Relaxed structures: TiSi2TaC4

The amount of Al in TiSi2TaC4 was varied, by putting it in place of one Si atom (site 1 of 2) in cells of 32 and 16 atoms. In each cell the atoms and the lattice relaxed.

Al substituting for Si (site 1 of 2) in TiSi2TaC4 (P3m1), 12.5% Al, relaxed in PBE (VASP):
{"group": "P3m1", "cell": {"a": 6.507, "c": 10.731}, "sites": [["Al", "1a", 0, 0, 0.4435], ["C", "1a", 0, 0, 0.2548], ["C", "1b", "1/3", "2/3", 0.0056], ["C", "1b", "1/3", "2/3", 0.4975], ["C", "1c", "2/3", "1/3", 0.734], ["C", "3d", 0.0003, 0.5002, 0.2694], ["C", "3d", 0.1666, 0.3333, 0.7307], ["C", "3d", 0.3324, 0.1662, 0.003], ["C", "3d", 0.3448, 0.1724, 0.499], ["Si", "1b", "1/3", "2/3", 0.6755], ["Si", "3d", 0.3347, 0.1673, 0.6747], ["Si", "3d", 0.5028, 0.0056, 0.4446], ["Ta", "1c", "2/3", "1/3", 0.9309], ["Ta", "3d", 0.1672, 0.3344, 0.9304], ["Ti", "1b", "1/3", "2/3", 0.205], ["Ti", "3d", 0.334, 0.167, 0.2019]]}

Al substituting for Si (site 1 of 2) in TiSi2TaC4 (P3m1), 25% Al, relaxed in PBE (VASP):
16
Lattice="3.2688 0 0 -1.6344 2.8308 0 0 0 21.52" pbc="T T T"
Ti 0 1.887 2.187
C 1.634 0.944 2.755
Al 1.634 0.944 4.802
C 0 1.887 5.446
Si 0 1.887 7.285
C 0 0 7.941
Ta 0 0 10.037
C 0 1.887 10.82
Ti 0 1.887 12.925
C 1.634 0.944 13.641
Si 1.634 0.944 15.502
C 0 1.887 16.107
Si 0 1.887 18.024
C 0 0 18.604
Ta 0 0 20.759
C 0 1.887 21.508
